Crystal record: Co3Pt2Si5 (C2/m)

The starting structure is that of CoSi (Pm-3m), with 2/5 of the Co replaced by Pt in one ordered arrangement.

How was it computed?
r2SCAN: meta-GGA DFT (VASP), gave the structure
PBEsol: plane-wave DFT (VASP), relaxed for itself
MACE-MPA-0: machine-learned potential, relaxed for itself

Computing times, on virtual CPUs of a shared Intel Xeon server
Method | k-points | One run
r2SCAN (VASP) | 9×9×7 | not given
r2SCAN (GPAW) | 9×9×7 | 13 min on 8 CPUs
PBEsol (VASP) | 9×9×7 | not given
v2-sregTM (VASP) | 9×9×7 | not given
MACE-MPA-0 | n/a | under 1 s on 1 CPU
One run is the wall time to compute the 10-atom cell from scratch, at fixed geometry with those k-points, plus any analysis of its bands, orbitals and charges, which differs between methods.

A machine-learned potential finds that this structure, once disturbed, distorts and gains at least 33 meV per atom. The properties listed below are for a state with no moment on Co. The density of states is a broadened average over interpolated bands, and can be 20% or more from the value at the Fermi level itself.

Where are the atoms?
{"space_group": "C2/m (No. 12)", "abc_angstrom": [13.273, 3.562, 5.525], "angles": [90, 108.24, 90], "sites": [["Si", "4i", 0.0947, 0, 0.2775], ["Si", "4i", 0.7016, 0, 0.1331], ["Si", "2d", 0, 0.5, 0.5], ["Co", "4i", 0.3278, 0, 0.4896], ["Co", "2b", 0, 0.5, 0], ["Pt", "4i", 0.1161, 0, 0.8268]]}

What does the calculation predict?
Method | Formation energy (eV/atom) | Volume per atom (Å³) | Density of states at E_F (states/eV per atom)
r2SCAN | −0.248 | 12.40 | 0.39
PBEsol | −0.430 | 12.28 | 0.47
MACE-MPA-0 | −0.332 | 12.73 | n/a

It has no band gap in r2SCAN, and the states at the Fermi level are mainly Co d.

What is known of its stability?
At 0 K, MACE-MPA-0 finds it unstable against strain.